Relaxed structures: TlIO4

Films of TlIO4 were cut with (001) or (100) faces. Each has the bulk's composition, and bare surfaces. The in-plane lattice was held at the bulk's, and all atoms relaxed.

TlIO4 (I41/a), relaxed in HSE06:
{"group": "I4_1/a", "origin": 2, "cell": {"a": 6.012, "c": 13.031}, "sites": [["I", "4a", 0, 0.25, 0.125], ["O", "16f", 0.1226, 0.4594, 0.2016], ["Tl", "4b", 0, 0.25, 0.625]]}

TlIO4 (I41/a), relaxed in PBEsol:
{"group": "I4_1/a", "origin": 2, "cell": {"a": 5.863, "c": 12.585}, "sites": [["I", "4a", 0, 0.25, 0.125], ["O", "16f", 0.1322, 0.4657, 0.2053], ["Tl", "4b", 0, 0.25, 0.625]]}

TlIO4 (I41/a), relaxed in r2SCAN+SOC:
{"group": "I4_1/a", "origin": 2, "cell": {"a": 5.9, "c": 12.666}, "sites": [["I", "4a", 0, 0.25, 0.125], ["O", "16f", 0.1295, 0.463, 0.2044], ["Tl", "4b", 0, 0.25, 0.625]]}

The (001) surface of TlIO4 (I41/a), 12.6 Å film, relaxed in HSE06:
24
Lattice="6.0114 0 0 0 6.0114 0 0 0 24.4589" pbc="T T F"
O 5.185 1.806 6.436
O 0.826 4.205 6.436
Tl 3.006 0 7.371
I 0 3.006 7.426
O 1.224 2.191 8.422
O 4.787 3.82 8.422
O 4.729 0.723 9.585
O 1.282 5.288 9.585
I 0 0 10.568
Tl 3.006 3.006 10.63
O 0.715 1.264 11.574
O 5.296 4.747 11.574
O 3.721 1.264 12.885
O 2.29 4.747 12.885
Tl 0 3.006 13.829
I 3.006 0 13.891
O 1.724 0.723 14.873
O 4.288 5.288 14.873
O 4.23 2.191 16.037
O 1.782 3.82 16.037
I 3.006 3.006 17.033
Tl 0 0 17.088
O 2.18 1.806 18.023
O 3.832 4.205 18.023

The (001) surface of TlIO4 (I41/a), 12.6 Å film, relaxed in PBEsol:
24
Lattice="5.8627 0 0 0 5.8627 0 0 0 24.4589" pbc="T T F"
O 4.996 1.74 6.576
O 0.867 4.123 6.576
Tl 2.931 0 7.524
I 0 2.931 7.58
O 1.227 2.072 8.585
O 4.636 3.79 8.585
O 4.57 0.767 9.632
O 1.293 5.095 9.632
I 0 0 10.616
Tl 2.931 2.931 10.684
O 0.751 1.268 11.638
O 5.112 4.595 11.638
O 3.682 1.268 12.821
O 2.18 4.595 12.821
I 2.931 0 13.843
Tl 0 2.931 13.774
O 1.638 0.767 14.827
O 4.225 5.095 14.827
O 4.158 2.072 15.874
O 1.704 3.79 15.874
Tl 0 0 16.935
I 2.931 2.931 16.879
O 2.065 1.74 17.883
O 3.798 4.123 17.883

The (001) surface of TlIO4 (I41/a), 12.6 Å film, relaxed in r2SCAN:
24
Lattice="5.9054 0 0 0 5.9054 0 0 0 24.4589" pbc="T T F"
O 5.07 1.75 6.555
O 0.835 4.156 6.555
Tl 2.953 0 7.474
I 0 2.953 7.552
O 1.229 2.122 8.554
O 4.676 3.783 8.554
O 4.62 0.747 9.619
O 1.285 5.158 9.619
I 0 0 10.605
Tl 2.953 2.953 10.675
O 0.736 1.262 11.62
O 5.169 4.643 11.62
O 3.689 1.262 12.838
O 2.216 4.643 12.838
Tl 0 2.953 13.784
I 2.953 0 13.854
O 1.668 0.747 14.84
O 4.238 5.158 14.84
O 4.182 2.122 15.905
O 1.724 3.783 15.905
I 2.953 2.953 16.907
Tl 0 0 16.985
O 2.117 1.75 17.904
O 3.788 4.156 17.904

The (001) surface of TlIO4 (I41/a), 12.6 Å film, relaxed in r2SCAN+SOC:
24
Lattice="5.9 0 0 0 5.9 0 0 0 24.4589" pbc="T T F"
O 5.059 1.751 6.561
O 0.841 4.149 6.561
Tl 2.95 0 7.484
I 0 2.95 7.558
O 1.226 2.116 8.561
O 4.674 3.784 8.561
O 4.612 0.747 9.623
O 1.288 5.153 9.623
I 0 0 10.607
Tl 2.95 2.95 10.676
O 0.736 1.263 11.623
O 5.164 4.637 11.623
O 3.686 1.263 12.836
O 2.214 4.637 12.836
Tl 0 2.95 13.782
I 2.95 0 13.852
O 1.662 0.747 14.836
O 4.238 5.153 14.836
O 4.176 2.116 15.898
O 1.724 3.784 15.898
I 2.95 2.95 16.901
Tl 0 0 16.975
O 2.109 1.751 17.898
O 3.791 4.149 17.898

The (100) surface of TlIO4 (I41/a), 8.8 Å film, relaxed in HSE06:
36
Lattice="6.0114 0 0 0 13.0348 0 0 0 21.3924" pbc="T T F"
O 2.217 1.055 6.498
O 5.223 2.203 6.498
O 1.059 4.402 6.992
O 4.065 11.891 6.992
I 5.916 3.264 7.702
I 2.911 13.029 7.702
Tl 2.854 6.152 7.798
Tl 5.859 10.141 7.798
O 4.621 4.242 8.439
O 1.615 12.052 8.439
O 3.698 0.881 9.021
O 0.693 2.377 9.021
O 5.273 7.582 9.424
O 2.268 8.711 9.424
O 1.259 5.594 9.97
O 4.265 10.7 9.97
Tl 0 0.151 10.696
Tl 3.006 3.108 10.696
I 0 6.604 10.696
I 3.006 9.69 10.696
O 4.752 5.594 11.423
O 1.747 10.7 11.423
O 0.738 7.582 11.968
O 3.744 8.711 11.968
O 2.313 0.881 12.371
O 5.319 2.377 12.371
O 1.391 4.242 12.953
O 4.396 12.052 12.953
Tl 3.158 6.152 13.595
Tl 0.152 10.141 13.595
I 0.095 3.264 13.691
I 3.101 13.029 13.691
O 4.952 4.402 14.4
O 1.947 11.891 14.4
O 3.794 1.055 14.895
O 0.788 2.203 14.895

The (100) surface of TlIO4 (I41/a), 8.8 Å film, relaxed in PBEsol:
36
Lattice="5.8627 0 0 0 12.5851 0 0 0 21.3924" pbc="T T F"
O 2.091 1.092 6.586
O 5.022 2.054 6.586
O 1.109 4.236 7.008
O 4.041 11.496 7.008
I 2.872 0.035 7.772
I 5.803 3.111 7.772
Tl 2.826 5.986 7.869
Tl 5.757 9.746 7.869
O 4.537 4.149 8.549
O 1.606 11.583 8.549
O 3.675 0.931 9.113
O 0.744 2.215 9.113
O 5.1 7.35 9.411
O 2.169 8.381 9.411
O 1.28 5.34 9.955
O 4.212 10.392 9.955
Tl 0 0.101 10.696
Tl 2.931 3.045 10.696
I 0 6.358 10.696
I 2.931 9.373 10.696
O 4.582 5.34 11.438
O 1.651 10.392 11.438
O 0.763 7.35 11.982
O 3.694 8.381 11.982
O 2.188 0.931 12.28
O 5.119 2.215 12.28
O 1.325 4.149 12.843
O 4.257 11.583 12.843
Tl 3.037 5.986 13.523
Tl 0.106 9.746 13.523
I 2.991 0.035 13.621
I 0.059 3.111 13.621
O 4.754 4.236 14.384
O 1.822 11.496 14.384
O 3.772 1.092 14.806
O 0.841 2.054 14.806

The (100) surface of TlIO4 (I41/a), 8.8 Å film, relaxed in r2SCAN:
36
Lattice="5.9054 0 0 0 12.6865 0 0 0 21.3924" pbc="T T F"
O 2.107 1.087 6.599
O 5.059 2.085 6.599
O 1.111 4.241 7.021
O 4.064 11.617 7.021
I 2.881 0.028 7.773
I 5.834 3.143 7.773
Tl 2.84 6.042 7.828
Tl 5.793 9.816 7.828
O 4.578 4.189 8.523
O 1.626 11.669 8.523
O 3.66 0.92 9.112
O 0.707 2.252 9.112
O 5.144 7.402 9.425
O 2.191 8.456 9.425
O 1.267 5.407 9.95
O 4.219 10.451 9.95
Tl 0 0.089 10.696
Tl 2.953 3.083 10.696
I 0 6.416 10.696
I 2.953 9.443 10.696
O 4.639 5.407 11.443
O 1.686 10.451 11.443
O 0.762 7.402 11.968
O 3.714 8.456 11.968
O 2.245 0.92 12.281
O 5.198 2.252 12.281
O 1.327 4.189 12.869
O 4.28 11.669 12.869
I 3.024 0.028 13.62
I 0.072 3.143 13.62
Tl 3.065 6.042 13.564
Tl 0.113 9.816 13.564
O 4.794 4.241 14.371
O 1.842 11.617 14.371
O 3.799 1.087 14.793
O 0.846 2.085 14.793

The (100) surface of TlIO4 (I41/a), 8.8 Å film, relaxed in r2SCAN+SOC:
36
Lattice="5.9 0 0 0 12.6659 0 0 0 21.3924" pbc="T T F"
O 2.096 1.084 6.602
O 5.046 2.082 6.602
O 1.103 4.239 7.02
O 4.053 11.594 7.02
I 2.871 0.026 7.775
I 5.821 3.141 7.775
Tl 2.827 6.03 7.829
Tl 5.777 9.802 7.829
O 4.565 4.187 8.527
O 1.615 11.646 8.527
O 3.652 0.917 9.114
O 0.702 2.25 9.114
O 5.133 7.392 9.426
O 2.183 8.44 9.426
O 1.263 5.396 9.944
O 4.213 10.436 9.944
Tl 0 0.091 10.696
Tl 2.95 3.075 10.696
I 0 6.406 10.696
I 2.95 9.426 10.696
O 4.637 5.396 11.448
O 1.687 10.436 11.448
O 0.767 7.392 11.966
O 3.717 8.44 11.966
O 2.248 0.917 12.278
O 5.198 2.25 12.278
O 1.335 4.187 12.865
O 4.285 11.646 12.865
I 3.029 0.026 13.617
I 0.079 3.141 13.617
Tl 3.073 6.03 13.563
Tl 0.123 9.802 13.563
O 4.797 4.239 14.372
O 1.847 11.594 14.372
O 3.804 1.084 14.79
O 0.854 2.082 14.79
